Computed properties of Ba4Y4Sb3As (Amm2)

Ba4Y4Sb3As was modelled from BaYBi (I4/mmm) by replacing Bi by As, then replacing 75% of the As by Sb in an ordered pattern.

Structure relaxed by r2SCAN in the program VASP. Relaxed separately: PBEsol (VASP) and the machine-learned potential MACE-MPA-0.

Computing times, on virtual CPUs of a shared Intel Xeon server
Method | k-points | One run
r2SCAN (VASP) | 5×5×5 | not given
r2SCAN (GPAW) | 5×5×5 | 53 min on 8 CPUs
PBEsol (VASP) | 5×5×5 | not given
MACE-MPA-0 | n/a | under 1 s on 1 CPU
One run is the wall time to compute the 12-atom cell from scratch, at fixed geometry with those k-points, plus any analysis of its bands, orbitals and charges, which differs between methods.

The density of states is a broadened average over interpolated bands, and can be 20% or more from the value at the Fermi level itself.

Property | r2SCAN | PBEsol | MACE-MPA-0
Formation energy (eV/atom) | −1.016 | −0.884 | −0.856
Volume per atom (Å³) | 35.19 | 33.25 | 35.14
Density of states within 0.4 eV of E_F (states/eV per atom) | 1.08 | 1.14 | n/a

It has no band gap in r2SCAN, and the states at the Fermi level are mainly Y d.

At 0 K, MACE-MPA-0 finds a vibration that is very soft or unstable. Its r2SCAN energy of mixing from BaYAs and BaYSb in the I4/mmm structure is +10 meV/atom.

The crystal is orthorhombic (Amm2). Its primitive cell in POSCAR format:
Ba4Y4Sb3As
1.0
-4.8635 4.8635 0
-4.8589 -4.8589 0
2.4295 2.4295 8.9339
Y Ba Sb As
4 4 3 1
Direct
0.754 0.2555 0.0055
0.246 0.75 0.0055
0.246 0.2555 0.0055
0.754 0.75 0.0055
0 0.1756 0.3512
0.5 0.6756 0.3512
0.5 0.3249 0.6498
0 0.8192 0.6384
0 0.3802 0.7605
0.5 0.8829 0.7657
0.5 0.1202 0.2404
0 0.6105 0.2209